Relaxed structures: Sr2IrO2S2

In Sr2IrO2S2, every Ir atom was replaced by Ru, Rh or Pt. Each began in the structure of Sr2IrO2S2, and the atoms and the lattice relaxed within its symmetry.

Sr2IrO2S2 (I4/mmm), spin-polarized, unstable to distortion according to a learned potential, relaxed in PBEsol (Quantum ESPRESSO):
{"group": "I4/mmm", "cell": {"a": 4.051, "c": 14.643}, "sites": [["Ir", "2a", 0, 0, 0], ["O", "4c", 0, 0.5, 0], ["S", "4e", 0, 0, 0.1646], ["Sr", "4e", 0, 0, 0.3734]]}
